Relaxed structures: Mg3IrAu2

In Mg3IrAu2, every Mg atom was replaced by Ag or Cd. Each began in the structure of Mg3IrAu2, and the atoms and the lattice relaxed within its symmetry.

Mg3IrAu2 (P4/mmm), relaxed in BEEF-vdW (VASP):
{"group": "P4/mmm", "cell": {"a": 3.192, "c": 10.237}, "sites": [["Au", "2h", 0.5, 0.5, 0.1763], ["Ir", "1d", 0.5, 0.5, 0.5], ["Mg", "1a", 0, 0, 0], ["Mg", "2g", 0, 0, 0.3523]]}

Ag3IrAu2 (P4/mmm), relaxed in PBEsol (our DFT code):
{"group": "P4/mmm", "cell": {"a": 2.779, "c": 12.614}, "sites": [["Ag", "1a", 0, 0, 0], ["Ag", "2g", 0, 0, 0.3387], ["Au", "2h", 0.5, 0.5, 0.1691], ["Ir", "1d", 0.5, 0.5, 0.5]]}

Ag3IrAu2 (P4/mmm), relaxed in BEEF-vdW (VASP):
{"group": "P4/mmm", "cell": {"a": 2.851, "c": 13.088}, "sites": [["Ag", "1a", 0, 0, 0], ["Ag", "2g", 0, 0, 0.3399], ["Au", "2h", 0.5, 0.5, 0.1695], ["Ir", "1d", 0.5, 0.5, 0.5]]}

Cd3IrAu2 (P4/mmm), unstable to distortion according to a learned potential, relaxed in r2SCAN (our DFT code):
{"group": "P4/mmm", "cell": {"a": 3.055, "c": 11.541}, "sites": [["Au", "2h", 0.5, 0.5, 0.1715], ["Cd", "1a", 0, 0, 0], ["Cd", "2g", 0, 0, 0.3463], ["Ir", "1d", 0.5, 0.5, 0.5]]}

Cd3IrAu2 (P4/mmm), unstable to distortion according to a learned potential, relaxed in PBEsol (our DFT code):
{"group": "P4/mmm", "cell": {"a": 2.988, "c": 11.72}, "sites": [["Au", "2h", 0.5, 0.5, 0.1712], ["Cd", "1a", 0, 0, 0], ["Cd", "2g", 0, 0, 0.3447], ["Ir", "1d", 0.5, 0.5, 0.5]]}

Cd3IrAu2 (P4/mmm), unstable to distortion according to a learned potential, relaxed in BEEF-vdW (VASP):
{"group": "P4/mmm", "cell": {"a": 3.113, "c": 11.855}, "sites": [["Au", "2h", 0.5, 0.5, 0.1723], ["Cd", "1a", 0, 0, 0], ["Cd", "2g", 0, 0, 0.3476], ["Ir", "1d", 0.5, 0.5, 0.5]]}

Cd3IrAu2 (P4/mmm), held on the lattice of Mg3IrAu2, relaxed in r2SCAN (our DFT code):
{"group": "P4/mmm", "cell": {"a": 3.135, "c": 10.09}, "sites": [["Au", "2h", 0.5, 0.5, 0.1723], ["Cd", "1a", 0, 0, 0], ["Cd", "2g", 0, 0, 0.3423], ["Ir", "1d", 0.5, 0.5, 0.5]]}

Cd3IrAu2 (P4/mmm), held on the lattice of Mg3IrAu2, relaxed in PBEsol (our DFT code):
{"group": "P4/mmm", "cell": {"a": 3.121, "c": 10.068}, "sites": [["Au", "2h", 0.5, 0.5, 0.1723], ["Cd", "1a", 0, 0, 0], ["Cd", "2g", 0, 0, 0.3417], ["Ir", "1d", 0.5, 0.5, 0.5]]}

Cd3IrAu2 (P4/mmm), held on the lattice of Mg3IrAu2, relaxed in BEEF-vdW (VASP):
{"group": "P4/mmm", "cell": {"a": 3.192, "c": 10.237}, "sites": [["Au", "2h", 0.5, 0.5, 0.1724], ["Cd", "1a", 0, 0, 0], ["Cd", "2g", 0, 0, 0.3429], ["Ir", "1d", 0.5, 0.5, 0.5]]}
